Relaxed structures: AsSbSTe2

In AsSbSTe2, one S atom in 7 was replaced by P or Se. All runs used one cell of 35 atoms, in which the atoms and the lattice relaxed.

AsSbSTe2 (R3m), relaxed in PBEsol (Quantum ESPRESSO):
{"group": "R3m", "cell": {"a": 4.021, "c": 28.318}, "sites": [["As", "3a", 0, 0, 0.4039], ["S", "3a", 0, 0, 0.001], ["Sb", "3a", 0, 0, 0.7877], ["Te", "3a", 0, 0, 0.2162], ["Te", "3a", 0, 0, 0.6162]]}

AsSbSTe2 (R3m), relaxed in optB88-vdW (CP2K):
{"group": "R3m", "cell": {"a": 4.116, "c": 29.984}, "sites": [["As", "3a", 0, 0, 0.5955], ["S", "3a", 0, 0, 0.0004], ["Sb", "3a", 0, 0, 0.2141], ["Te", "3a", 0, 0, 0.3835], ["Te", "3a", 0, 0, 0.7814]]}

P substituting for S in AsSbSTe2 (R3m), 1 in 7, relaxed in PBEsol (Quantum ESPRESSO):
{"group": "R3", "cell": {"a": 10.551, "c": 28.708}, "sites": [["As", "3a", 0, 0, 0.4042], ["As", "9b", 0.0481, 0.8119, 0.0702], ["As", "9b", 0.1444, 0.428, 0.4029], ["P", "3a", 0, 0, 0.0072], ["S", "9b", 0.0421, 0.8076, 0.6669], ["S", "9b", 0.1477, 0.4285, 0.0013], ["Sb", "3a", 0, 0, 0.7865], ["Sb", "9b", 0.0484, 0.81, 0.454], ["Sb", "9b", 0.1413, 0.4273, 0.7871], ["Te", "3a", 0, 0, 0.2155], ["Te", "3a", 0, 0, 0.6097], ["Te", "9b", 0.0468, 0.8135, 0.8853], ["Te", "9b", 0.0498, 0.8099, 0.2814], ["Te", "9b", 0.1373, 0.4246, 0.214], ["Te", "9b", 0.1495, 0.4353, 0.621]]}

P substituting for S in AsSbSTe2 (R3m), 1 in 7, relaxed in optB88-vdW (CP2K):
{"group": "R3", "cell": {"a": 10.85, "c": 30.208}, "sites": [["As", "3a", 0, 0, 0.596], ["As", "9b", 0.048, 0.2379, 0.263], ["As", "9b", 0.1442, 0.7144, 0.5951], ["P", "3a", 0, 0, 0.9963], ["S", "9b", 0.0516, 0.2391, 0.6666], ["S", "9b", 0.1402, 0.7092, 0.001], ["Sb", "3a", 0, 0, 0.2152], ["Sb", "9b", 0.0474, 0.2392, 0.881], ["Sb", "9b", 0.1443, 0.716, 0.2149], ["Te", "3a", 0, 0, 0.3896], ["Te", "3a", 0, 0, 0.782], ["Te", "9b", 0.0465, 0.231, 0.0459], ["Te", "9b", 0.0487, 0.2411, 0.4502], ["Te", "9b", 0.1427, 0.7167, 0.3848], ["Te", "9b", 0.146, 0.7138, 0.7794]]}

Se substituting for S in AsSbSTe2 (R3m), 1 in 7, relaxed in PBEsol (Quantum ESPRESSO) (doubtful):
{"group": "R3", "cell": {"a": 10.655, "c": 28.448}, "sites": [["As", "3a", 0, 0, 0.5957], ["As", "9b", 0.0468, 0.2379, 0.2628], ["As", "9b", 0.1421, 0.7147, 0.5949], ["S", "9b", 0.0468, 0.2379, 0.6663], ["S", "9b", 0.1442, 0.7143, 0.9998], ["Sb", "3a", 0, 0, 0.2128], ["Sb", "9b", 0.0479, 0.2388, 0.8785], ["Sb", "9b", 0.1454, 0.717, 0.212], ["Se", "3a", 0, 0, 0.9953], ["Te", "3a", 0, 0, 0.385], ["Te", "3a", 0, 0, 0.7834], ["Te", "9b", 0.0479, 0.2419, 0.051], ["Te", "9b", 0.0514, 0.2386, 0.4515], ["Te", "9b", 0.1416, 0.7136, 0.3841], ["Te", "9b", 0.1435, 0.7138, 0.7835]]}

Se substituting for S in AsSbSTe2 (R3m), 1 in 7, relaxed in optB88-vdW (CP2K):
{"group": "R3", "cell": {"a": 10.908, "c": 30.087}, "sites": [["As", "3a", 0, 0, 0.5952], ["As", "9b", 0.0468, 0.238, 0.2622], ["As", "9b", 0.1422, 0.7146, 0.5945], ["S", "9b", 0.0468, 0.2378, 0.6676], ["S", "9b", 0.1439, 0.7142, 0.0011], ["Sb", "3a", 0, 0, 0.2145], ["Sb", "9b", 0.0479, 0.2387, 0.8803], ["Sb", "9b", 0.145, 0.7167, 0.2138], ["Se", "3a", 0, 0, 0.9969], ["Te", "3a", 0, 0, 0.3847], ["Te", "3a", 0, 0, 0.7812], ["Te", "9b", 0.048, 0.2416, 0.0507], ["Te", "9b", 0.0512, 0.2385, 0.449], ["Te", "9b", 0.1418, 0.7134, 0.3839], ["Te", "9b", 0.1435, 0.714, 0.7812]]}
